Relaxed structures: Y3SbBi2

In Y3SbBi2, every Y atom was replaced by Sc, La or Er. Each began in the structure of Y3SbBi2, and the atoms and the lattice relaxed within its symmetry.

Y3SbBi2 (P-3m1), relaxed in LDA (our DFT code):
{"group": "P-3m1", "cell": {"a": 4.336, "c": 10.649}, "sites": [["Bi", "2d", "1/3", "2/3", 0.8313], ["Sb", "1b", 0, 0, 0.5], ["Y", "1a", 0, 0, 0], ["Y", "2d", "1/3", "2/3", 0.3385]]}

Y3SbBi2 (P-3m1), relaxed in OFR2 (VASP):
{"group": "P-3m1", "cell": {"a": 4.388, "c": 10.78}, "sites": [["Bi", "2d", "1/3", "2/3", 0.8315], ["Sb", "1b", 0, 0, 0.5], ["Y", "1a", 0, 0, 0], ["Y", "2d", "1/3", "2/3", 0.3379]]}

Y3SbBi2 (P-3m1), relaxed in HSE03+SOC (our DFT code):
{"group": "P-3m1", "cell": {"a": 4.422, "c": 10.862}, "sites": [["Bi", "2d", "1/3", "2/3", 0.8317], ["Sb", "1b", 0, 0, 0.5], ["Y", "1a", 0, 0, 0], ["Y", "2d", "1/3", "2/3", 0.3383]]}

Sc3SbBi2 (P-3m1), relaxed in PBEsol (VASP):
{"group": "P-3m1", "cell": {"a": 4.167, "c": 10.221}, "sites": [["Bi", "2d", "1/3", "2/3", 0.8309], ["Sb", "1b", 0, 0, 0.5], ["Sc", "1a", 0, 0, 0], ["Sc", "2d", "1/3", "2/3", 0.3396]]}

Sc3SbBi2 (P-3m1), relaxed in LDA (our DFT code):
{"group": "P-3m1", "cell": {"a": 4.119, "c": 10.108}, "sites": [["Bi", "2d", "1/3", "2/3", 0.8309], ["Sb", "1b", 0, 0, 0.5], ["Sc", "1a", 0, 0, 0], ["Sc", "2d", "1/3", "2/3", 0.3398]]}

Sc3SbBi2 (P-3m1), relaxed in OFR2 (VASP):
{"group": "P-3m1", "cell": {"a": 4.179, "c": 10.26}, "sites": [["Bi", "2d", "1/3", "2/3", 0.8312], ["Sb", "1b", 0, 0, 0.5], ["Sc", "1a", 0, 0, 0], ["Sc", "2d", "1/3", "2/3", 0.3391]]}

Sc3SbBi2 (P-3m1), relaxed in r2SCAN+SOC (our DFT code):
{"group": "P-3m1", "cell": {"a": 4.213, "c": 10.328}, "sites": [["Bi", "2d", "1/3", "2/3", 0.8314], ["Sb", "1b", 0, 0, 0.5], ["Sc", "1a", 0, 0, 0], ["Sc", "2d", "1/3", "2/3", 0.3394]]}

Sc3SbBi2 (P-3m1), relaxed in HSE06 (our DFT code):
{"group": "P-3m1", "cell": {"a": 4.205, "c": 10.333}, "sites": [["Bi", "2d", "1/3", "2/3", 0.8312], ["Sb", "1b", 0, 0, 0.5], ["Sc", "1a", 0, 0, 0], ["Sc", "2d", "1/3", "2/3", 0.3388]]}

Sc3SbBi2 (P-3m1), relaxed in HSE03+SOC (our DFT code):
{"group": "P-3m1", "cell": {"a": 4.203, "c": 10.328}, "sites": [["Bi", "2d", "1/3", "2/3", 0.8313], ["Sb", "1b", 0, 0, 0.5], ["Sc", "1a", 0, 0, 0], ["Sc", "2d", "1/3", "2/3", 0.3395]]}

La3SbBi2 (P-3m1), relaxed in PBEsol (VASP):
{"group": "P-3m1", "cell": {"a": 4.609, "c": 11.297}, "sites": [["Bi", "2d", "1/3", "2/3", 0.8316], ["La", "1a", 0, 0, 0], ["La", "2d", "1/3", "2/3", 0.3375], ["Sb", "1b", 0, 0, 0.5]]}

La3SbBi2 (P-3m1), relaxed in LDA (our DFT code):
{"group": "P-3m1", "cell": {"a": 4.573, "c": 11.207}, "sites": [["Bi", "2d", "1/3", "2/3", 0.8316], ["La", "1a", 0, 0, 0], ["La", "2d", "1/3", "2/3", 0.3374], ["Sb", "1b", 0, 0, 0.5]]}

La3SbBi2 (P-3m1), relaxed in r2SCAN+SOC (our DFT code):
{"group": "P-3m1", "cell": {"a": 4.678, "c": 11.467}, "sites": [["Bi", "2d", "1/3", "2/3", 0.832], ["La", "1a", 0, 0, 0], ["La", "2d", "1/3", "2/3", 0.3373], ["Sb", "1b", 0, 0, 0.5]]}

La3SbBi2 (P-3m1), relaxed in HSE06 (our DFT code):
{"group": "P-3m1", "cell": {"a": 4.667, "c": 11.425}, "sites": [["Bi", "2d", "1/3", "2/3", 0.8318], ["La", "1a", 0, 0, 0], ["La", "2d", "1/3", "2/3", 0.3371], ["Sb", "1b", 0, 0, 0.5]]}

La3SbBi2 (P-3m1), relaxed in HSE03+SOC (our DFT code):
{"group": "P-3m1", "cell": {"a": 4.658, "c": 11.426}, "sites": [["Bi", "2d", "1/3", "2/3", 0.8319], ["La", "1a", 0, 0, 0], ["La", "2d", "1/3", "2/3", 0.3377], ["Sb", "1b", 0, 0, 0.5]]}

Sc3SbBi2 (P-3m1), held on the lattice of Y3SbBi2, relaxed in r2SCAN (our DFT code):
{"group": "P-3m1", "cell": {"a": 4.44, "c": 10.901}, "sites": [["Bi", "2d", "1/3", "2/3", 0.8311], ["Sb", "1b", 0, 0, 0.5], ["Sc", "1a", 0, 0, 0], ["Sc", "2d", "1/3", "2/3", 0.3397]]}

Sc3SbBi2 (P-3m1), held on the lattice of Y3SbBi2, relaxed in PBEsol (VASP):
{"group": "P-3m1", "cell": {"a": 4.378, "c": 10.748}, "sites": [["Bi", "2d", "1/3", "2/3", 0.8309], ["Sb", "1b", 0, 0, 0.5], ["Sc", "1a", 0, 0, 0], ["Sc", "2d", "1/3", "2/3", 0.3404]]}

Sc3SbBi2 (P-3m1), held on the lattice of Y3SbBi2, relaxed in LDA (our DFT code):
{"group": "P-3m1", "cell": {"a": 4.336, "c": 10.649}, "sites": [["Bi", "2d", "1/3", "2/3", 0.8308], ["Sb", "1b", 0, 0, 0.5], ["Sc", "1a", 0, 0, 0], ["Sc", "2d", "1/3", "2/3", 0.3405]]}

Sc3SbBi2 (P-3m1), held on the lattice of Y3SbBi2, relaxed in OFR2 (VASP):
{"group": "P-3m1", "cell": {"a": 4.388, "c": 10.779}, "sites": [["Bi", "2d", "1/3", "2/3", 0.831], ["Sb", "1b", 0, 0, 0.5], ["Sc", "1a", 0, 0, 0], ["Sc", "2d", "1/3", "2/3", 0.3397]]}

Sc3SbBi2 (P-3m1), held on the lattice of Y3SbBi2, relaxed in r2SCAN+SOC (our DFT code):
{"group": "P-3m1", "cell": {"a": 4.435, "c": 10.875}, "sites": [["Bi", "2d", "1/3", "2/3", 0.8312], ["Sb", "1b", 0, 0, 0.5], ["Sc", "1a", 0, 0, 0], ["Sc", "2d", "1/3", "2/3", 0.3403]]}

Sc3SbBi2 (P-3m1), held on the lattice of Y3SbBi2, relaxed in HSE06 (our DFT code):
{"group": "P-3m1", "cell": {"a": 4.43, "c": 10.862}, "sites": [["Bi", "2d", "1/3", "2/3", 0.8311], ["Sb", "1b", 0, 0, 0.5], ["Sc", "1a", 0, 0, 0], ["Sc", "2d", "1/3", "2/3", 0.3392]]}

Sc3SbBi2 (P-3m1), held on the lattice of Y3SbBi2, relaxed in HSE03+SOC (our DFT code):
{"group": "P-3m1", "cell": {"a": 4.422, "c": 10.863}, "sites": [["Bi", "2d", "1/3", "2/3", 0.8311], ["Sb", "1b", 0, 0, 0.5], ["Sc", "1a", 0, 0, 0], ["Sc", "2d", "1/3", "2/3", 0.3402]]}
